Relaxed structures: Zn2GaAl3O8

In Zn2GaAl3O8, a fraction x of the Al atoms was replaced by In. Every composition used one cell of 14 atoms with 3 of these sites, and the atoms and the lattice relaxed.

Zn2GaAl2InO8 (C2/m), relaxed in PBE (VASP):
{"group": "C2/m", "cell": {"a": 10.309, "b": 5.899, "c": 6.072, "beta": 124.34}, "sites": [["Al", "4f", 0.25, 0.25, 0.5], ["Ga", "2d", 0, 0.5, 0.5], ["In", "2b", 0, 0.5, 0], ["O", "4i", 0.2426, 0.5, 0.7142], ["O", "4i", 0.2489, 0, 0.7092], ["O", "8j", 0.0231, 0.2624, 0.288], ["Zn", "4i", 0.1247, 0, 0.872]]}
